Computed properties of Ni3AuSn2 (P-3m1)

This crystal was derived from Ni3AuIn2 (P-3m1; itself made from Ni2In by substitution) by replacing In by Sn.

Method
We optimised the atoms and lattice with plane-wave PBE in VASP, keeping the symmetry. For comparison we relaxed it with the machine-learned potential MACE-MPA-0.

Computing times, on virtual CPUs of a shared server
Method | k-points | One run
PBE (VASP) | 10×10×7 | 2.4 min on 1 CPU
r2SCAN (VASP) | 10×10×7 | 2.8 min on 4 CPUs
MACE-MPA-0 | n/a | under 1 s on 1 CPU
One run is the wall time to compute the 6-atom cell from scratch, at fixed geometry with those k-points, plus any analysis of its bands, orbitals and charges, which differs between methods.

The properties listed below are for a state with no moment on Ni. The plasma energy is the unscreened one, from the bands' slopes on the Fermi surface, which was sampled on a fine grid of its own, and not on the k-mesh. It is not the plasmon's energy, which is shifted by transitions between bands. Among metals that have been measured, Drude fits to optical data mostly come within 10% of such values for simple and noble metals. They are up to about 40% lower for transition metals and their compounds, and lower still for strongly correlated ones. The mean over directions is a root mean square. Spin-orbit coupling can matter with Au: in tests on metals with 5d elements, it lowered the plasma energy by 5% typically and 17% at most. The product ρλ of resistivity and mean free path follows from the Fermi surface alone, which was sampled on a fine grid of its own, and not on the k-mesh. It assumes one mean free path λ for all electrons, and gives neither ρ nor λ by itself. The smaller it is, the less resistivity a thin film's or wire's surfaces add. As a guide to real films it is rough: among metals that have been measured, fits to resistivity against thickness match it for some, and are larger for most, at times tenfold. The mean over directions is a harmonic one. Spin-orbit coupling can matter with Au: in tests on W and Pt, it raised ρλ by 10 to 25%.

Structure
data_Ni3AuSn2
_symmetry_space_group_name_H-M 'P-3m1'
_symmetry_Int_Tables_number 164
_cell_length_a 4.389
_cell_length_b 4.389
_cell_length_c 5.509
_cell_angle_alpha 90
_cell_angle_beta 90
_cell_angle_gamma 120
loop_
_atom_site_label
_atom_site_fract_x
_atom_site_fract_y
_atom_site_fract_z
Ni1 0 0 0
Ni2 0.3333 0.6667 0.276
Sn1 0.6667 0.3333 0.2082
Au1 0 0 0.5

Properties
Method | Formation energy (eV/atom) | Volume per atom (Å³) | Drude plasma energy (mean over directions), in eV | Resistivity times mean free path, ρλ (mean over directions), in 10⁻¹⁶ Ω m²
PBE | −0.126 | 15.31 | 5.48 | 10.73
MACE-MPA-0 | −0.126 | 15.16 | n/a | n/a

It has no band gap in PBE, and the states at the Fermi level are mainly Ni d.

Stability
At 0 K, MACE-MPA-0 finds no imaginary vibration in a supercell of 48 atoms.